Crystal record: Th2ZrO6 (P-3m1)

This crystal was derived from Ce2HfO6 (P-3m1; itself made from CeO2 by substitution) by replacing Hf by Zr, then replacing Ce by Th.

VASP relaxed the cell in PBEsol, with PBE PAW potentials (O, Zr_sv, Th), a 520 eV cutoff, Gaussian smearing of 0.02 eV. That geometry also served for the hybrid HSE06 (VASP). A copy was also relaxed with the machine-learned potential MACE-MPA-0.

Computing times, on virtual CPUs of a shared Intel Xeon server
Method | k-points | One run
PBEsol (VASP) | 8×8×3 | 81 s on 1 CPU
r2SCAN (VASP) | 8×8×3 | 9.7 min on 1 CPU
HSE06 (VASP) | 5×5×2 | 4.8 min on 12 CPUs
MACE-MPA-0 | n/a | under 1 s on 1 CPU
One run is the wall time to compute the 9-atom cell from scratch, at fixed geometry with those k-points, plus any analysis of its bands, orbitals and charges, which differs between methods.

A machine-learned potential finds that this structure, once disturbed, distorts and gains at least 12 meV per atom. Spin-orbit coupling is left out of the properties listed below, though the crystal holds Th.

data_Th2ZrO6
_symmetry_space_group_name_H-M 'P-3m1'
_symmetry_Int_Tables_number 164
_cell_length_a 3.856
_cell_length_b 3.856
_cell_length_c 9.216
_cell_angle_alpha 90
_cell_angle_beta 90
_cell_angle_gamma 120
loop_
_atom_site_label
_atom_site_fract_x
_atom_site_fract_y
_atom_site_fract_z
O1 0.3333 0.6667 0.0656
O2 0 0 0.2311
O3 0.6667 0.3333 0.4111
Th1 0.3333 0.6667 0.3214
Zr1 0 0 0

Property | Method and value
Band gap (eV) | PBEsol gives 3.91, HSE06 gives 5.60
Formation energy (eV/atom) | PBEsol gives −3.797, MACE-MPA-0 gives −3.816
Volume per atom (Å³) | PBEsol gives 13.19, MACE-MPA-0 gives 13.68
Bulk modulus (GPa) | PBEsol gives 211, MACE-MPA-0 gives 207
Harmonic-mean electron mass (m_e) | PBEsol gives 1.525
Mean electronic permittivity | PBEsol gives 5.26

In PBEsol the gap is direct; the valence edge is mainly O p; the conduction edge is mainly Th f and Th d.

At 0 K, PBEsol finds it unstable, with imaginary vibration at the zone centre (down to 70i cm⁻¹).